Crystal record: MoPBr (R3m)

This crystal was derived from MoPCl (R3m; itself made from WS2 by substitution) by replacing Cl by Br.

Structure relaxed by PBE+D3(BJ) in a DFT program.

Computing times, on virtual CPUs of a shared Intel Xeon (Granite Rapids) server
Method | k-points | One run
PBE+D3(BJ) | 13×13×13 | 52 s on 1 CPU
r2SCAN | 13×13×13 | 58 s on 1 CPU
One run is the wall time to compute the 3-atom cell from scratch, at fixed geometry with those k-points, plus any analysis of its bands, orbitals and charges, which differs between methods.

The density of states is a broadened average over interpolated bands, and can be 20% or more from the value at the Fermi level itself. The formation energy's elemental references include the Br2 molecule and orthorhombic P. The Fermi velocity is from interpolated bands, which at times puts it 10 to 20% too low.

The crystal is trigonal (R3m). Its primitive cell in POSCAR format:
MoPBr
1.0
1.61 -2.7886 0
-1.61 -2.7886 0
0 1.8591 -6.0648
P Br Mo
1 1 1
Direct
0.7566 0.7566 0.2697
0.5702 0.5702 0.7105
0.0046 0.0046 0.0137

At 0 K, PBE+D3(BJ) finds no imaginary vibration at the zone centre.

Property | PBE+D3(BJ)
Formation energy (eV/atom) | −0.315
Volume per atom (Å³) | 18.15
Bulk modulus (GPa) | 70
Density of states at E_F (states/eV per atom) | 0.18
Shear modulus (GPa) | 49
Highest phonon at Γ (cm⁻¹) | 389
Mean Fermi velocity (10⁵ m/s) | 3.2

It has no band gap in PBE+D3(BJ), and the states at the Fermi level are mainly Mo d.